Relaxed structures: Y4Sc3InN8

In Y4Sc3InN8, one Y atom in 8 (site 4 of 4) was replaced by Dy or Hf. All runs used one cell of 32 atoms, in which the atoms and the lattice relaxed.

Y4Sc3InN8 (Imm2), relaxed in r2SCAN+SOC:
{"group": "Imm2", "cell": {"a": 4.744, "b": 4.75, "c": 18.848}, "sites": [["In", "2b", 0, 0.5, 0.4981], ["N", "2a", 0, 0, 0.2569], ["N", "2a", 0, 0, 0.501], ["N", "2a", 0, 0, 0.7484], ["N", "2a", 0, 0, 0.9938], ["N", "2b", 0, 0.5, 0.1245], ["N", "2b", 0, 0.5, 0.3767], ["N", "2b", 0, 0.5, 0.624], ["N", "2b", 0, 0.5, 0.8755], ["Sc", "2a", 0, 0, 0.3759], ["Sc", "2a", 0, 0, 0.6236], ["Sc", "2a", 0, 0, 0.8775], ["Y", "2a", 0, 0, 0.1222], ["Y", "2b", 0, 0.5, 0.2525], ["Y", "2b", 0, 0.5, 0.7513], ["Y", "2b", 0, 0.5, 0.998]]}

Hf substituting for Y (site 4 of 4) in Y4Sc3InN8 (Imm2), 1 in 8, relaxed in r2SCAN:
32
Lattice="4.7136 4.7134 0 4.7127 -4.7125 0 -2.3564 2.3563 -9.3915" pbc="T T T"
N 4.713 2.357 -9.386
N 2.357 0 -9.349
N 2.36 -2.269 -7.051
N 0.087 0.003 -7.082
N 4.627 -0.003 -7.082
N 2.353 2.27 -7.051
Sc 0 2.356 -7.072
Sc 4.713 2.357 -7.062
Y 2.357 4.713 -7.08
Hf 2.357 0 -7.046
N 2.357 0 -4.816
N 4.713 -2.356 -4.684
Y 2.355 -2.35 -4.655
Y 0.003 -0.001 -4.671
Y 4.71 0.001 -4.671
Y 2.358 2.35 -4.655
N 4.713 2.357 -4.711
N 7.07 0.001 -4.632
Sc 4.713 -2.356 -2.334
N 2.365 -2.346 -2.312
N 0.016 0.01 -2.34
Sc 2.357 0 -2.257
N 4.697 -0.01 -2.34
Sc 7.07 0.001 -2.323
N 2.348 2.347 -2.312
Sc 4.713 2.357 -2.309
N 4.713 2.357 -0.076
Y 4.704 -4.697 -0.023
N 2.357 0 -0.007
Y 4.722 -0.015 -0.023
In 2.355 2.361 -0.035
In 7.072 2.353 -0.035

Hf substituting for Y (site 4 of 4) in Y4Sc3InN8 (Imm2), 1 in 8, relaxed in PBEsol:
32
Lattice="4.6819 4.6816 0 4.681 -4.6808 0 -2.3405 2.3404 -9.3286" pbc="T T T"
N 2.341 0 -9.287
N 4.682 2.341 -9.323
N 2.344 -2.257 -7.003
N 0.084 0.003 -7.022
Hf 2.341 0 -6.997
N 4.598 -0.002 -7.022
Sc 0 2.341 -7.018
N 2.337 2.258 -7.003
Sc 4.682 2.341 -7.011
Y 2.341 4.681 -7.031
N 2.341 0 -4.769
N 4.681 -2.34 -4.655
N 4.682 2.341 -4.678
Y 2.34 -2.335 -4.625
Y 0.002 0 -4.641
Y 4.679 0.001 -4.641
N 7.022 0.001 -4.6
Y 2.342 2.336 -4.625
N 2.349 -2.331 -2.308
Sc 4.681 -2.34 -2.321
N 0.015 0.01 -2.324
Sc 2.341 0 -2.256
N 4.667 -0.01 -2.324
Sc 7.022 0.001 -2.309
N 2.333 2.331 -2.308
Sc 4.682 2.341 -2.302
N 4.682 2.341 -0.078
Y 4.674 -4.666 -0.021
N 2.341 0 -0.005
Y 4.688 -0.015 -0.021
In 2.341 2.343 -0.036
In 7.022 2.339 -0.036

Hf substituting for Y (site 4 of 4) in Y4Sc3InN8 (Imm2), 1 in 8, relaxed in r2SCAN+SOC:
32
Lattice="4.7131 4.7129 0 4.7122 -4.7119 0 -2.3561 2.356 -9.3914" pbc="T T T"
N 4.713 2.357 -9.387
N 2.356 0 -9.348
N 2.36 -2.269 -7.05
N 0.087 0.003 -7.082
N 4.626 -0.003 -7.082
N 2.353 2.269 -7.05
Sc 0 2.356 -7.071
Sc 4.713 2.357 -7.062
Y 2.357 4.713 -7.08
Hf 2.356 0 -7.045
N 2.356 0 -4.816
N 4.712 -2.356 -4.684
Y 2.355 -2.35 -4.655
Y 0.003 -0.001 -4.671
Y 4.71 0.001 -4.671
Y 2.358 2.35 -4.655
N 4.713 2.357 -4.711
N 7.069 0.001 -4.633
Sc 4.712 -2.356 -2.335
N 2.365 -2.346 -2.313
N 0.016 0.01 -2.34
Sc 2.356 0 -2.257
N 4.696 -0.01 -2.34
Sc 7.069 0.001 -2.322
N 2.348 2.347 -2.313
Sc 4.713 2.357 -2.309
N 4.713 2.357 -0.075
Y 4.704 -4.696 -0.022
N 2.356 0 -0.007
Y 4.721 -0.015 -0.022
In 2.354 2.361 -0.035
In 7.071 2.353 -0.035

Hf substituting for Y (site 4 of 4) in Y4Sc3InN8 (Imm2), 1 in 8, relaxed in HSE06:
32
Lattice="4.6996 4.6988 0 4.6987 -4.6979 0 -2.3494 2.349 -9.3689" pbc="T T T"
N 4.699 2.35 -9.363
N 2.35 0 -9.331
N 0.083 0.003 -7.065
N 4.616 -0.002 -7.065
Sc 0 2.349 -7.056
Y 2.35 4.699 -7.062
N 2.353 -2.264 -7.035
Hf 2.35 0 -7.032
N 2.347 2.265 -7.035
Sc 4.699 2.35 -7.049
N 2.35 0 -4.793
N 4.699 -2.349 -4.671
Y 0.002 -0.001 -4.661
Y 4.697 0.001 -4.661
N 4.699 2.35 -4.693
Y 2.348 -2.343 -4.645
N 7.049 0.001 -4.619
Y 2.351 2.344 -4.645
N 2.358 -2.339 -2.306
Sc 4.699 -2.349 -2.33
N 0.016 0.01 -2.333
Sc 2.35 0 -2.257
N 4.683 -0.01 -2.333
Sc 7.049 0.001 -2.317
N 2.341 2.34 -2.306
Sc 4.699 2.35 -2.307
N 4.699 2.35 -0.075
Y 4.691 -4.684 -0.023
N 2.35 0 -0.004
Y 4.706 -0.013 -0.023
In 7.05 2.346 -0.035
In 2.349 2.353 -0.035
